Relaxed structures: Ti6CoAg

In Ti6CoAg, every Ag atom was replaced by Zn or Pt. Each began in the structure of Ti6CoAg, and the atoms and the lattice relaxed within its symmetry.

Ti6CoAg (I4/mmm), relaxed in PBEsol:
{"group": "I4/mmm", "cell": {"a": 4.268, "c": 13.607}, "sites": [["Ag", "2b", 0, 0, 0.5], ["Co", "2a", 0, 0, 0], ["Ti", "4e", 0, 0, 0.2486], ["Ti", "8g", 0, 0.5, 0.1188]]}
